Relaxed structures: Cs2Ag2ZrS3Se

In Cs2Ag2ZrS3Se, one S atom in 12 (site 1 of 3) was replaced by Cl or Bi. All runs used one cell of 36 atoms, in which the atoms and the lattice relaxed.

Cs2Ag2ZrS3Se (P1), relaxed in HSE06:
36
Lattice="-6.2333 -3.1299 -7.1302 6.2883 3.1383 -7.141 -0.1256 -12.5032 0.0068" pbc="T T T"
S 0.2 -9.551 -12.064
S 0.263 -3.299 -12.068
Zr 1.577 -10.942 -10.66
Ag -1.463 -4.66 -10.653
Zr 1.639 -4.69 -10.664
Ag 1.626 -1.575 -10.652
Ag -1.526 -10.912 -10.649
Ag 1.563 -7.827 -10.648
S -3.266 -9.568 -9.251
S 2.963 -9.559 -9.255
S -3.204 -3.316 -9.254
S 3.026 -3.308 -9.258
S 0.193 -12.316 -9.238
S 0.256 -6.064 -9.241
Cs -0.007 -3.094 -7.152
Cs -3.006 -12.503 -7.12
Cs -0.07 -9.346 -7.149
Cs -2.943 -6.251 -7.124
Cs 3.287 -6.243 -7.128
Cs 3.349 0.009 -7.131
Se -3.201 -9.304 -5.018
Se 3.028 -9.296 -5.022
Se -3.138 -3.052 -5.022
Se 3.091 -3.044 -5.025
S 0.204 -6.429 -4.93
S 0.267 -0.178 -4.934
Ag 1.504 -10.957 -3.511
Ag -1.522 -7.79 -3.515
Zr 1.58 -7.82 -3.526
Ag 1.567 -4.705 -3.515
Zr 1.643 -1.568 -3.53
Ag -1.459 -1.538 -3.519
S 0.197 -9.194 -2.104
S 0.26 -2.943 -2.107
Cs -0.129 -12.476 -0.012
Cs -0.066 -6.224 -0.015

Cl substituting for S (site 1 of 3) in Cs2Ag2ZrS3Se (P1), 1 in 12, spin-polarized, relaxed in HSE06:
36
Lattice="-6.1363 -3.1196 -7.1339 6.2843 3.1351 -7.2295 -0.0449 -12.6375 0.0141" pbc="T T T"
S 0.366 -3.321 -12.152
S 0.444 -9.725 -12.132
Ag 1.214 -7.711 -10.943
Ag 1.734 -1.596 -10.76
Zr 1.878 -11.095 -10.711
Zr 1.737 -4.702 -10.733
Ag -1.355 -4.644 -10.734
Ag -1.266 -11.085 -10.65
S 3.16 -3.339 -9.353
S -3.033 -9.675 -9.295
S 0.321 -6.032 -9.285
S -3.086 -3.331 -9.307
S 0.56 0.184 -9.259
Cl 2.702 -9.418 -8.946
Cs 0.068 -3.008 -7.301
Cs -2.9 -12.626 -7.097
Cs -2.798 -6.261 -7.11
Cs 3.321 -6.261 -7.114
Cs 3.436 0.04 -7.097
Cs -0.085 -9.561 -7.043
Se -3.212 -3.137 -5.211
Se 3.132 -3.072 -5.098
Se -3.162 -9.369 -4.997
Se 3.15 -9.439 -5.023
S 0.327 -6.556 -4.943
S 0.258 -0.245 -4.925
Ag -1.377 -1.89 -3.674
Ag 1.703 -4.798 -3.564
Zr 1.687 -1.624 -3.565
Ag 1.6 -11.112 -3.534
Ag -1.421 -7.886 -3.511
Zr 1.706 -7.948 -3.543
S 0.34 -3.049 -2.151
S 0.303 -9.316 -2.127
Cs -0.002 -6.177 -0.152
Cs -0.098 -12.54 -0.129

Cl substituting for S (site 1 of 3) in Cs2Ag2ZrS3Se (P1), 1 in 12, spin-polarized, relaxed in PBEsol:
36
Lattice="-6.0112 -3.0523 -6.9583 6.1376 3.0278 -7.0184 -0.0622 -12.2488 -0.0213" pbc="T T T"
S 0.343 -9.425 -11.897
S 0.307 -3.201 -11.856
Ag 1.217 -7.548 -10.628
Zr 1.793 -10.748 -10.464
Ag 1.652 -1.561 -10.451
Ag -1.281 -10.755 -10.404
Zr 1.679 -4.587 -10.439
Ag -1.336 -4.516 -10.439
S -2.963 -9.357 -9.056
S 3.094 -3.203 -9.066
S 0.252 -5.932 -9.012
S -3.001 -3.21 -9.028
S 0.47 0.146 -8.991
Cl 2.651 -9.109 -8.723
Cs -2.806 -12.3 -7.009
Cs -2.765 -6.147 -6.977
Cs 0.05 -3.014 -7.042
Cs 3.367 -0.025 -6.977
Cs -0.103 -9.285 -6.877
Cs 3.266 -6.091 -6.949
Se -3.119 -3.089 -5.095
Se 3.113 -3.026 -4.975
Se -3.059 -9.153 -4.886
Se 3.092 -9.193 -4.94
S 0.257 -6.297 -4.867
S 0.224 -0.188 -4.838
Ag -1.349 -1.766 -3.594
Ag 1.526 -10.771 -3.463
Zr 1.644 -7.698 -3.478
Ag 1.631 -4.648 -3.469
Zr 1.654 -1.571 -3.474
Ag -1.405 -7.619 -3.431
S 0.231 -9.065 -2.07
S 0.264 -2.989 -2.09
Cs -0.125 -12.196 -0.155
Cs 0.001 -6.038 -0.116

Cl substituting for S (site 1 of 3) in Cs2Ag2ZrS3Se (P1), 1 in 12, spin-polarized, relaxed in r2SCAN:
36
Lattice="-6.1119 -3.1146 -7.1018 6.2364 3.0825 -7.1565 -0.0528 -12.5053 -0.0279" pbc="T T T"
S 0.403 -9.643 -12.132
S 0.339 -3.311 -12.089
Ag 1.141 -7.689 -10.849
Zr 1.849 -10.994 -10.686
Zr 1.709 -4.694 -10.65
Ag -1.362 -4.613 -10.658
Ag 1.677 -1.608 -10.673
Ag -1.283 -10.979 -10.624
S -3.023 -9.579 -9.26
S 3.128 -3.306 -9.269
S 0.276 -6.025 -9.196
S -3.076 -3.303 -9.237
S 0.514 0.159 -9.186
Cl 2.688 -9.312 -8.918
Cs -2.833 -12.555 -7.154
Cs 0.044 -3.067 -7.197
Cs -2.796 -6.27 -7.109
Cs 3.339 -6.226 -7.093
Cs 3.429 -0.007 -7.096
Cs -0.105 -9.476 -7.024
Se -3.188 -3.147 -5.199
Se 3.137 -3.069 -5.059
Se 3.136 -9.365 -5.022
Se -3.132 -9.332 -4.961
S 0.297 -6.461 -4.954
S 0.242 -0.226 -4.913
Ag -1.384 -1.841 -3.653
Ag 1.557 -10.998 -3.544
Zr 1.684 -7.862 -3.549
Ag -1.424 -7.786 -3.512
Ag 1.661 -4.749 -3.541
Zr 1.675 -1.609 -3.541
S 0.271 -9.234 -2.13
S 0.301 -3.035 -2.133
Cs -0.129 -12.435 -0.172
Cs -0.005 -6.163 -0.126

Bi substituting for S (site 1 of 3) in Cs2Ag2ZrS3Se (P1), 1 in 12, spin-polarized, relaxed in HSE06:
36
Lattice="-6.3141 -3.119 -7.2466 6.25 3.0899 -7.1365 -0.0352 -12.5674 -0.0265" pbc="T T T"
Cs 0.05 -0.194 -14.239
S 0.156 -9.683 -12.271
S 0.231 -3.311 -12.162
Zr 1.58 -11.023 -10.875
Ag -1.548 -11.039 -10.81
Ag -1.543 -4.604 -10.761
Ag 1.256 -7.887 -10.746
Zr 1.564 -4.725 -10.735
Ag 1.604 -1.604 -10.701
S 0.259 -12.341 -9.365
S -3.292 -9.667 -9.43
S -3.322 -3.317 -9.376
S 0.11 -6.049 -9.34
S 2.974 -3.363 -9.327
Bi 3.259 -9.247 -9.25
Cs -3.044 -12.609 -7.32
Cs -6.274 -9.336 -7.32
Cs -2.962 -6.28 -7.243
Cs -0.021 -3.153 -7.168
Cs 3.301 -0.124 -7.171
Cs -0.169 -9.445 -7.145
Cs 3.346 -6.139 -7.016
Se 3.046 -9.399 -5.089
Se -3.269 -9.334 -5.078
Se -3.158 -3.07 -5.133
S 0.235 -6.49 -4.979
Se 3.137 -3.061 -5.028
S 0.256 -0.274 -4.962
Ag 1.509 -11.059 -3.566
Zr 1.608 -7.908 -3.593
Ag -1.531 -7.843 -3.574
Ag 1.633 -4.782 -3.553
Ag -1.474 -1.712 -3.514
Zr 1.65 -1.62 -3.538
S 0.206 -9.26 -2.181
S 0.3 -3.057 -2.141

Bi substituting for S (site 1 of 3) in Cs2Ag2ZrS3Se (P1), 1 in 12, spin-polarized, relaxed in PBEsol:
36
Lattice="-6.1427 -3.0617 -7.0355 6.1165 2.9918 -6.9424 -0.0399 -12.2411 -0.0618" pbc="T T T"
S 0.126 -9.424 -11.979
S 0.215 -3.226 -11.86
Zr 1.562 -10.777 -10.595
Ag -1.492 -10.788 -10.532
Ag 1.229 -7.711 -10.483
Ag -1.474 -4.505 -10.453
Zr 1.557 -4.642 -10.443
Ag 1.572 -1.605 -10.399
S -3.152 -9.412 -9.16
S 0.213 -12.115 -9.115
S 0.094 -5.969 -9.059
S 2.973 -3.268 -9.05
S -3.171 -3.205 -9.085
Bi 3.224 -8.99 -9
Cs -2.918 -12.304 -7.121
Cs -0.163 -9.22 -7.004
Cs -2.864 -6.154 -7.045
Cs -0.013 -3.075 -6.995
Cs 3.272 -0.153 -7
Cs -6.006 -3.199 -6.907
Cs 3.272 -5.984 -6.834
Se -3.14 -9.166 -4.958
Se 3.009 -9.199 -5.032
Se -3.026 -3.057 -4.992
S 0.182 -6.281 -4.884
Se 3.11 -3.029 -4.91
S 0.224 -0.225 -4.864
Ag 1.478 -10.777 -3.509
Zr 1.573 -7.713 -3.529
Ag -1.483 -7.645 -3.48
Ag 1.582 -4.666 -3.458
Ag -1.417 -1.644 -3.432
Zr 1.623 -1.578 -3.446
S 0.171 -9.08 -2.123
S 0.256 -3.013 -2.063
Cs 0.025 -6.09 -0.086

Bi substituting for S (site 1 of 3) in Cs2Ag2ZrS3Se (P1), 1 in 12, spin-polarized, relaxed in r2SCAN:
36
Lattice="-6.2569 -3.1171 -7.193 6.2242 3.0476 -7.0932 -0.0364 -12.4744 -0.0618" pbc="T T T"
S 0.157 -9.632 -12.244
S 0.24 -3.308 -12.108
Ag -1.514 -10.983 -10.759
Zr 1.594 -10.979 -10.842
Ag 1.224 -7.871 -10.698
Zr 1.581 -4.73 -10.677
Ag -1.507 -4.583 -10.688
Ag 1.604 -1.63 -10.63
S -3.228 -9.603 -9.377
S 0.26 -12.307 -9.327
S 0.117 -6.056 -9.275
S 3 -3.355 -9.269
S -3.259 -3.296 -9.303
Bi 3.266 -9.173 -9.235
Cs -2.958 -12.537 -7.289
Cs -2.91 -6.27 -7.204
Cs -0.166 -9.401 -7.136
Cs -6.136 -3.264 -7.063
Cs -0.02 -3.138 -7.149
Cs 3.334 -0.144 -7.141
Cs 3.338 -6.103 -6.981
Se 3.049 -9.357 -5.093
Se -3.226 -9.311 -5.059
Se -3.104 -3.09 -5.099
S 0.217 -6.434 -4.977
Se 3.144 -3.066 -5.001
S 0.253 -0.258 -4.959
Ag 1.49 -10.983 -3.574
Zr 1.607 -7.859 -3.594
Ag -1.512 -7.801 -3.563
Ag 1.609 -4.754 -3.539
Ag -1.463 -1.681 -3.496
Zr 1.649 -1.612 -3.524
S 0.201 -9.222 -2.173
S 0.283 -3.05 -2.126
Cs 0.018 -6.195 -0.091
